Crystal record: RbSr3ZnPAs2 (Pmm2)

This crystal was derived from CsMg3ZnPAs2 (Pmm2) by replacing Cs by Rb, then replacing Mg by Sr.

Method
Structure relaxed by r2SCAN in our DFT code. Relaxed separately: the hybrid r2SCANh (our DFT code) and PBEsol (our DFT code).

Computing times, on virtual CPUs of a shared AMD EPYC server
Method | k-points | One run
r2SCAN (our DFT code) | 6×6×3 | 2 min on 1 CPU
r2SCAN (VASP) | 6×6×3 | not given
PBEsol (our DFT code) | 6×6×3 | 67 s on 1 CPU
mBEEF (VASP) | 6×6×3 | not given
r2SCANh (our DFT code) | 4×4×2 | 2.5 min on 2 CPUs
HSE06 (our DFT code) | 4×4×2 | 95 s on 2 CPUs
One run is the wall time to compute the 8-atom cell from scratch, at fixed geometry with those k-points, plus any analysis of its bands, orbitals and charges, which differs between methods. Semilocal runs correct the energies, forces and stresses of r2SCANh (our DFT code) and HSE06 (our DFT code) for a coarse k-mesh, and a single run's time leaves them out.

A machine-learned potential finds that this structure, once disturbed, distorts and gains at least 97 meV per atom. The formation energy's elemental references include orthorhombic P. r2SCANh is a global hybrid on r2SCAN.

Structure
data_RbSr3ZnPAs2
_symmetry_space_group_name_H-M 'Pmm2'
_symmetry_Int_Tables_number 25
_cell_length_a 4.572
_cell_length_b 5.511
_cell_length_c 11.445
_cell_angle_alpha 90
_cell_angle_beta 90
_cell_angle_gamma 90
loop_
_atom_site_label
_atom_site_fract_x
_atom_site_fract_y
_atom_site_fract_z
Sr1 0 0.5 0.3792
Sr2 0.5 0 0.3017
Sr3 0.5 0 0.6477
P1 0 0 0.4861
Zn1 0 0.5 0.6971
As1 0.5 0.5 0.1964
As2 0.5 0.5 0.7795
Rb1 0 0 0.0056

Properties
Method | Band gap (eV) | Formation energy (eV/atom) | Volume per atom (Å³) | Highest TO phonon at Γ (cm⁻¹)
r2SCAN | 0.00 | −0.799 | 36.05 | n/a
r2SCANh | 0.17 | n/a | 35.94 | n/a
PBEsol | 0.00 | −0.620 | 34.54 | 235

It has no band gap in r2SCAN. PBEsol+D3(BJ)+U in the program VASP disagrees on the volume per atom, giving 31.35 Å³. r2SCAN+D4 in our DFT code has no result, as its dispersion term jumps near this geometry.

Stability
At 0 K, PBEsol finds it unstable, with imaginary vibration at the zone centre (down to 42i cm⁻¹).